Relaxed structures: GaBAsSb

In GaBAsSb, every Ga atom was replaced by Al or In. Each began in the structure of GaBAsSb, and the atoms and the lattice relaxed within its symmetry.

AlBAsSb (R3m), unstable to distortion according to a learned potential, relaxed in LDA (VASP):
{"group": "R3m", "cell": {"a": 3.255, "c": 24.598}, "sites": [["Al", "3a", 0, 0, 0.0302], ["As", "3a", 0, 0, 0.1347], ["B", "3a", 0, 0, 0.4954], ["Sb", "3a", 0, 0, 0.5896]]}

InBAsSb (R3m), unstable to distortion according to a learned potential, relaxed in LDA (VASP):
{"group": "R3m", "cell": {"a": 3.285, "c": 26.199}, "sites": [["As", "3a", 0, 0, 0.8623], ["B", "3a", 0, 0, 0.5038], ["In", "3a", 0, 0, 0.9683], ["Sb", "3a", 0, 0, 0.4157]]}

InBAsSb (R3m), held on the lattice of GaBAsSb, relaxed in LDA (VASP):
{"group": "R3m", "cell": {"a": 3.269, "c": 24.776}, "sites": [["As", "3a", 0, 0, 0.8627], ["B", "3a", 0, 0, 0.5041], ["In", "3a", 0, 0, 0.971], ["Sb", "3a", 0, 0, 0.4121]]}
